Relaxed structures: CdZn5S5Se

Biaxial strain was applied to CdZn5S5Se in the (11-20) plane. Positive strain is tensile. Indices refer to the conventional cell of the ordered crystal (P3m1). The atoms and the rest of the lattice relaxed, so that the only stress is the imposed one.

CdZn5S5Se (P3m1), relaxed in revPBE+D3(BJ) (CP2K):
{"group": "P3m1", "cell": {"a": 3.859, "c": 19.177}, "sites": [["Cd", "1a", 0, 0, 0.6736], ["S", "1a", 0, 0, 0.8044], ["S", "1b", "1/3", "2/3", 0.1243], ["S", "1b", "1/3", "2/3", 0.6173], ["S", "1c", "2/3", "1/3", 0.2854], ["S", "1c", "2/3", "1/3", 0.9633], ["Se", "1a", 0, 0, 0.4507], ["Zn", "1a", 0, 0, 0.3242], ["Zn", "1b", "1/3", "2/3", 0.002], ["Zn", "1b", "1/3", "2/3", 0.498], ["Zn", "1c", "2/3", "1/3", 0.1645], ["Zn", "1c", "2/3", "1/3", 0.8422]]}

CdZn5S5Se (P3m1), relaxed in PBE+D3 (SIESTA):
{"group": "P3m1", "cell": {"a": 3.881, "c": 19.142}, "sites": [["Cd", "1a", 0, 0, 0.6736], ["S", "1a", 0, 0, 0.8051], ["S", "1b", "1/3", "2/3", 0.1247], ["S", "1b", "1/3", "2/3", 0.6186], ["S", "1c", "2/3", "1/3", 0.2844], ["S", "1c", "2/3", "1/3", 0.9649], ["Se", "1a", 0, 0, 0.4499], ["Zn", "1a", 0, 0, 0.3218], ["Zn", "1b", "1/3", "2/3", 0.0029], ["Zn", "1b", "1/3", "2/3", 0.4981], ["Zn", "1c", "2/3", "1/3", 0.1627], ["Zn", "1c", "2/3", "1/3", 0.8433]]}

CdZn5S5Se (P3m1), -2% biaxial strain in the (11-20) plane, relaxed in PBE (GPAW):
{"group": "Cm", "cell": {"a": 6.67, "b": 4.001, "c": 19.005, "beta": 90.0}, "sites": [["Cd", "2a", 0.0076, 0, 0.6722], ["S", "2a", 0.0054, 0, 0.8047], ["S", "2a", 0.1615, 0.5, 0.2856], ["S", "2a", 0.1635, 0.5, 0.9649], ["S", "2a", 0.3193, 0, 0.1255], ["S", "2a", 0.348, 0, 0.6189], ["Se", "2a", 0.0029, 0, 0.4513], ["Zn", "2a", 0.1572, 0.5, 0.1628], ["Zn", "2a", 0.1676, 0.5, 0.8421], ["Zn", "2a", 0.3256, 0, 0.0025], ["Zn", "2a", 0.3419, 0, 0.4969], ["Zn", "2a", 0.4996, 0.5, 0.3226]]}

CdZn5S5Se (P3m1), -2% biaxial strain in the (11-20) plane, relaxed in PBE+D3 (SIESTA):
{"group": "Cm", "cell": {"a": 6.588, "b": 3.966, "c": 18.759, "beta": 90.0}, "sites": [["Cd", "2a", 0.0119, 0, 0.673], ["S", "2a", 0.0069, 0, 0.806], ["S", "2a", 0.1602, 0.5, 0.2853], ["S", "2a", 0.1613, 0.5, 0.9657], ["S", "2a", 0.3139, 0, 0.1256], ["S", "2a", 0.3534, 0, 0.6192], ["Se", "2a", 0.0047, 0, 0.4504], ["Zn", "2a", 0.153, 0.5, 0.1622], ["Zn", "2a", 0.1679, 0.5, 0.8424], ["Zn", "2a", 0.3221, 0, 0.0021], ["Zn", "2a", 0.3451, 0, 0.4972], ["Zn", "2a", 0.4995, 0.5, 0.3207]]}

CdZn5S5Se (P3m1), -1% biaxial strain in the (11-20) plane, relaxed in PBE (GPAW):
{"group": "Cm", "cell": {"a": 6.738, "b": 3.964, "c": 19.199, "beta": 90.0}, "sites": [["Cd", "2a", 0.0033, 0, 0.6724], ["S", "2a", 0.0025, 0, 0.8043], ["S", "2a", 0.1643, 0.5, 0.2853], ["S", "2a", 0.1652, 0.5, 0.9646], ["S", "2a", 0.3269, 0, 0.1252], ["S", "2a", 0.34, 0, 0.6186], ["Se", "2a", 0.0014, 0, 0.4511], ["Zn", "2a", 0.1624, 0.5, 0.1631], ["Zn", "2a", 0.167, 0.5, 0.8424], ["Zn", "2a", 0.3297, 0, 0.0028], ["Zn", "2a", 0.3374, 0, 0.4973], ["Zn", "2a", 0.4999, 0.5, 0.323]]}

CdZn5S5Se (P3m1), -1% biaxial strain in the (11-20) plane, relaxed in PBE+D3 (SIESTA):
{"group": "Cm", "cell": {"a": 6.655, "b": 3.918, "c": 18.95, "beta": 90.0}, "sites": [["Cd", "2a", 0.0049, 0, 0.6735], ["S", "2a", 0.0027, 0, 0.8055], ["S", "2a", 0.164, 0.5, 0.2848], ["S", "2a", 0.1649, 0.5, 0.9651], ["S", "2a", 0.3264, 0, 0.1251], ["S", "2a", 0.3418, 0, 0.619], ["Se", "2a", 0.0004, 0, 0.4502], ["Zn", "2a", 0.1625, 0.5, 0.1624], ["Zn", "2a", 0.1667, 0.5, 0.8427], ["Zn", "2a", 0.329, 0, 0.0025], ["Zn", "2a", 0.3367, 0, 0.4979], ["Zn", "2a", 0.5, 0.5, 0.3213]]}

CdZn5S5Se (P3m1), +1% biaxial strain in the (11-20) plane, relaxed in PBE (GPAW):
{"group": "Cm", "cell": {"a": 6.874, "b": 3.898, "c": 19.586, "beta": 90.0}, "sites": [["Cd", "2a", 0.0022, 0, 0.3273], ["S", "2a", 0.0021, 0, 0.1964], ["S", "2a", 0.1615, 0.5, 0.8754], ["S", "2a", 0.172, 0.5, 0.3818], ["S", "2a", 0.3314, 0, 0.7153], ["S", "2a", 0.3324, 0, 0.036], ["Se", "2a", 0.0009, 0, 0.5492], ["Zn", "2a", 0, 0, 0.6764], ["Zn", "2a", 0.1639, 0.5, 0.9967], ["Zn", "2a", 0.17, 0.5, 0.5022], ["Zn", "2a", 0.3301, 0, 0.8363], ["Zn", "2a", 0.3336, 0, 0.1571]]}

CdZn5S5Se (P3m1), +1% biaxial strain in the (11-20) plane, relaxed in PBE+D3 (SIESTA):
{"group": "Cm", "cell": {"a": 6.79, "b": 3.842, "c": 19.333, "beta": 90.0}, "sites": [["Cd", "2a", 0.0037, 0, 0.3262], ["S", "2a", 0.0027, 0, 0.1953], ["S", "2a", 0.1597, 0.5, 0.8756], ["S", "2a", 0.174, 0.5, 0.3816], ["S", "2a", 0.3308, 0, 0.7159], ["S", "2a", 0.3317, 0, 0.0355], ["Se", "2a", 0.0013, 0, 0.5503], ["Zn", "2a", 0.0001, 0, 0.6778], ["Zn", "2a", 0.1625, 0.5, 0.9968], ["Zn", "2a", 0.171, 0.5, 0.5014], ["Zn", "2a", 0.3289, 0, 0.8369], ["Zn", "2a", 0.3335, 0, 0.1566]]}

CdZn5S5Se (P3m1), +2% biaxial strain in the (11-20) plane, relaxed in PBE (GPAW):
{"group": "Cm", "cell": {"a": 6.942, "b": 3.869, "c": 19.78, "beta": 90.0}, "sites": [["Cd", "2a", 0.0046, 0, 0.3273], ["S", "2a", 0.0039, 0, 0.1967], ["S", "2a", 0.1566, 0.5, 0.8757], ["S", "2a", 0.1771, 0.5, 0.382], ["S", "2a", 0.3296, 0, 0.7155], ["S", "2a", 0.3312, 0, 0.0362], ["Se", "2a", 0.0021, 0, 0.5493], ["Zn", "2a", 0.161, 0.5, 0.9965], ["Zn", "2a", 0.1734, 0.5, 0.5019], ["Zn", "2a", 0.3269, 0, 0.8361], ["Zn", "2a", 0.3337, 0, 0.1569], ["Zn", "2a", 0.4999, 0.5, 0.6761]]}

CdZn5S5Se (P3m1), +2% biaxial strain in the (11-20) plane, relaxed in PBE+D3 (SIESTA):
{"group": "Cm", "cell": {"a": 6.857, "b": 3.806, "c": 19.525, "beta": 90.0}, "sites": [["Cd", "2a", 0.0067, 0, 0.326], ["S", "2a", 0.0045, 0, 0.1957], ["S", "2a", 0.1542, 0.5, 0.876], ["S", "2a", 0.1802, 0.5, 0.3819], ["S", "2a", 0.3288, 0, 0.7162], ["S", "2a", 0.3303, 0, 0.0359], ["Se", "2a", 0.0024, 0, 0.5503], ["Zn", "2a", 0.0007, 0, 0.6773], ["Zn", "2a", 0.1586, 0.5, 0.9966], ["Zn", "2a", 0.1749, 0.5, 0.5011], ["Zn", "2a", 0.3261, 0, 0.8367], ["Zn", "2a", 0.3327, 0, 0.1563]]}

CdZn5S5Se (P3m1), +2% biaxial strain in the (11-20) plane, other dimensions held, relaxed in PBE (GPAW):
{"group": "Cm", "cell": {"a": 6.942, "b": 3.93, "c": 19.78, "beta": 90.0}, "sites": [["Cd", "2a", 0.0023, 0, 0.3277], ["S", "2a", 0.0022, 0, 0.1966], ["S", "2a", 0.1613, 0.5, 0.8755], ["S", "2a", 0.1723, 0.5, 0.3817], ["S", "2a", 0.3313, 0, 0.7152], ["S", "2a", 0.3324, 0, 0.0361], ["Se", "2a", 0.0009, 0, 0.5489], ["Zn", "2a", 0.1639, 0.5, 0.9967], ["Zn", "2a", 0.1701, 0.5, 0.502], ["Zn", "2a", 0.3298, 0, 0.8363], ["Zn", "2a", 0.3337, 0, 0.1571], ["Zn", "2a", 0.4998, 0.5, 0.6762]]}

CdZn5S5Se (P3m1), +2% biaxial strain in the (11-20) plane, other dimensions held, relaxed in PBE+D3 (SIESTA):
{"group": "Cm", "cell": {"a": 6.857, "b": 3.881, "c": 19.525, "beta": 90.0}, "sites": [["Cd", "2a", 0.0031, 0, 0.3266], ["S", "2a", 0.0025, 0, 0.1954], ["S", "2a", 0.1602, 0.5, 0.8756], ["S", "2a", 0.1732, 0.5, 0.3816], ["S", "2a", 0.331, 0, 0.7159], ["S", "2a", 0.3322, 0, 0.0355], ["Se", "2a", 0.001, 0, 0.5499], ["Zn", "2a", 0.0002, 0, 0.6777], ["Zn", "2a", 0.1632, 0.5, 0.9968], ["Zn", "2a", 0.1706, 0.5, 0.5016], ["Zn", "2a", 0.3293, 0, 0.8369], ["Zn", "2a", 0.3334, 0, 0.1565]]}
